Relaxed structures: Sr3Pt7Zn2

One point defect at a time was put into Sr3Pt7Zn2: Pt-on-Zn antisite; Zn interstitial. The perfect cell has 48 atoms. Its lattice was held, and the atoms relaxed.

A neutral Pt-on-Zn antisite in Sr3Pt7Zn2 (C2/m), 48-atom cell, relaxed in r2SCAN:
48
Lattice="5.5667 -3.2153 8.5216 -0.0011 6.4286 8.5216 -5.5683 -3.2149 8.5227" pbc="T T T"
Sr -0.008 0.004 3.616
Pt 2.783 -1.608 4.316
Pt -1.393 -0.799 6.505
Pt 1.385 -0.801 6.528
Pt -0.005 1.605 6.505
Zn -2.785 -1.64 8.517
Zn 2.783 -1.608 8.517
Zn -0.007 0.003 8.519
Zn 0.027 3.23 8.516
Pt 2.783 -3.204 10.531
Pt -4.177 -0.812 10.52
Pt -1.393 -0.812 10.52
Pt 1.401 -0.81 10.531
Pt 4.164 -0.81 10.53
Pt 0.006 1.61 10.52
Pt -1.387 4.022 10.52
Pt -2.785 -3.191 10.645
Pt 1.37 4.005 10.644
Sr 0.006 -3.211 12.138
Sr -2.785 1.607 12.088
Sr 2.782 1.598 12.138
Pt 0 -0.002 12.76
Sr 2.782 -1.608 13.443
Sr -2.785 -1.61 13.454
Sr 0 3.215 13.454
Pt -4.179 0.802 14.945
Pt -1.392 0.802 14.945
Pt -2.785 3.216 14.945
Pt 1.391 -4.014 15.027
Pt 0.003 -1.611 15.027
Pt 1.394 0.8 15.027
Pt 4.17 0.8 15.026
Pt 2.782 3.207 15.05
Pt -1.387 -4.016 15.051
Zn 0.004 -3.212 17.042
Sr -2.786 -1.562 17.049
Sr 2.782 -1.608 17.029
Zn -0.03 0.015 17.038
Pt -2.785 1.606 17.042
Zn 2.782 1.599 17.041
Sr -5.529 3.191 17.049
Sr -0.042 3.19 17.049
Pt -0.009 -1.605 19.042
Pt 1.383 0.807 19.042
Pt -1.373 0.79 19.167
Pt -0.004 -3.217 21.282
Pt 2.781 1.607 21.281
Sr -0.004 0 21.976

A neutral Pt-on-Zn antisite in Sr3Pt7Zn2 (C2/m), 48-atom cell, relaxed in PBEsol:
48
Lattice="5.5176 -3.1872 8.482 -0.0014 6.372 8.482 -5.5196 -3.1868 8.4835" pbc="T T T"
Sr -0.008 0.004 3.602
Pt 2.759 -1.594 4.295
Pt -1.38 -0.792 6.461
Pt 1.371 -0.793 6.485
Pt -0.005 1.59 6.461
Zn -2.76 -1.632 8.475
Zn 2.758 -1.594 8.475
Zn -0.009 0.004 8.483
Zn 0.031 3.205 8.474
Pt 2.758 -3.175 10.494
Pt -4.139 -0.806 10.487
Pt -1.383 -0.806 10.487
Pt 1.388 -0.803 10.494
Pt 4.127 -0.803 10.493
Pt 0.005 1.598 10.487
Pt -1.373 3.985 10.487
Pt -2.761 -3.166 10.601
Pt 1.36 3.972 10.599
Sr -2.761 1.592 12.036
Sr 0.006 -3.183 12.085
Sr 2.758 1.583 12.084
Pt 0.003 -0.004 12.702
Sr -2.761 -1.595 13.39
Sr 2.758 -1.594 13.376
Sr -0.001 3.186 13.389
Pt 1.377 -3.979 14.943
Pt 0.002 -1.597 14.943
Pt -4.14 0.796 14.869
Pt -1.383 0.796 14.868
Pt 1.382 0.793 14.943
Pt 4.132 0.793 14.943
Pt -2.761 3.184 14.868
Pt -1.374 -3.98 14.969
Pt 2.757 3.176 14.967
Sr 2.757 -1.595 16.95
Zn 0.006 -3.183 16.966
Sr -2.762 -1.554 16.969
Zn -0.035 0.018 16.957
Pt -2.761 1.592 16.964
Zn 2.757 1.583 16.965
Sr -5.486 3.165 16.969
Sr -0.037 3.165 16.969
Pt -0.009 -1.589 18.969
Pt 1.369 0.798 18.969
Pt -1.364 0.785 19.083
Pt -0.007 -3.191 21.185
Pt 2.756 1.597 21.184
Sr -0.004 -0.001 21.871

A neutral Zn interstitial in Sr3Pt7Zn2 (C2/m), 48-atom cell, relaxed in r2SCAN:
49
Lattice="5.5667 -3.2153 8.5216 -0.0011 6.4286 8.5216 -5.5683 -3.2149 8.5227" pbc="T T T"
Sr -0.017 -0.01 0.029
Sr -0.017 0.018 3.564
Pt 2.774 -1.613 4.283
Pt -1.417 -0.77 6.464
Pt 1.382 -0.77 6.464
Pt -0.017 1.591 6.54
Zn -0.017 -0.08 8.524
Zn -0.018 3.204 8.53
Zn -2.717 -1.666 8.553
Zn 2.682 -1.666 8.552
Sr -2.801 1.598 8.551
Sr 2.766 1.597 8.55
Zn -0.016 -3.224 10.212
Pt -0.018 1.573 10.5
Pt -1.431 4.02 10.5
Pt 1.395 4.02 10.5
Pt -2.716 -3.221 10.574
Pt 2.682 -3.221 10.573
Pt -1.37 -0.889 10.573
Pt 1.335 -0.889 10.573
Pt -4.172 -0.826 10.557
Pt 4.137 -0.826 10.556
Sr -2.826 1.583 12.086
Sr 2.79 1.583 12.085
Pt 2.758 -4.828 12.805
Sr -0.019 -3.226 12.769
Pt -0.018 -0.019 12.805
Pt 5.55 -0.011 12.797
Sr -0.018 3.204 13.106
Sr -2.849 -1.59 13.464
Sr 2.813 -1.591 13.464
Pt -1.444 0.764 14.986
Pt 1.408 0.764 14.986
Pt -2.844 3.189 14.986
Pt 2.807 3.189 14.985
Pt -4.188 0.797 15.062
Pt 4.152 0.796 15.061
Pt -1.442 -4.047 15.175
Pt 1.405 -4.047 15.174
Pt -0.018 -1.581 15.174
Sr -0.019 3.204 16.106
Zn -2.742 1.632 17.046
Zn 2.705 1.631 17.046
Zn -0.018 -3.225 17.117
Zn -0.019 0.086 17.074
Pt -0.019 -1.594 19.079
Pt -1.365 0.865 19.095
Pt 1.328 0.864 19.095
Sr -0.019 -0.066 21.986

A neutral Zn interstitial in Sr3Pt7Zn2 (C2/m), 48-atom cell, relaxed in PBEsol:
49
Lattice="5.5176 -3.1872 8.482 -0.0014 6.372 8.482 -5.5196 -3.1868 8.4835" pbc="T T T"
Sr -0.016 -0.01 0.029
Sr -0.017 0.017 3.553
Pt 2.751 -1.598 4.264
Pt -1.403 -0.764 6.423
Pt 1.368 -0.764 6.423
Pt -0.017 1.576 6.498
Zn -2.691 -1.653 8.509
Zn 2.656 -1.653 8.509
Zn -0.018 -0.083 8.49
Sr -2.777 1.583 8.511
Sr 2.741 1.583 8.511
Zn -0.018 3.176 8.489
Zn -0.018 -3.197 10.146
Pt -2.703 -3.191 10.54
Pt 2.667 -3.191 10.539
Pt -1.365 -0.874 10.54
Pt 1.329 -0.874 10.539
Pt -4.137 -0.818 10.52
Pt 4.101 -0.819 10.519
Pt -0.018 1.562 10.467
Pt -1.416 3.983 10.467
Pt 1.38 3.983 10.467
Sr -2.801 1.57 12.036
Sr 2.764 1.569 12.035
Pt 2.732 -4.785 12.747
Sr -0.018 -3.197 12.688
Pt -0.018 -0.021 12.747
Pt 5.5 -0.011 12.739
Sr -0.018 3.176 13.054
Sr -2.821 -1.579 13.402
Sr 2.784 -1.579 13.401
Pt -1.432 0.76 14.905
Pt 1.395 0.76 14.905
Pt -2.817 3.16 14.905
Pt 2.78 3.159 14.904
Pt -4.151 0.79 14.981
Pt 4.114 0.789 14.98
Pt -1.426 -4.009 15.086
Pt 1.389 -4.01 15.086
Pt -0.018 -1.572 15.086
Sr -0.018 3.176 16.023
Zn -0.019 -3.197 17.038
Zn -0.019 0.088 16.991
Zn -2.714 1.619 16.973
Zn 2.677 1.619 16.972
Pt -0.019 -1.581 19.002
Pt -1.357 0.847 19.022
Pt 1.319 0.847 19.021
Sr -0.019 -0.061 21.884
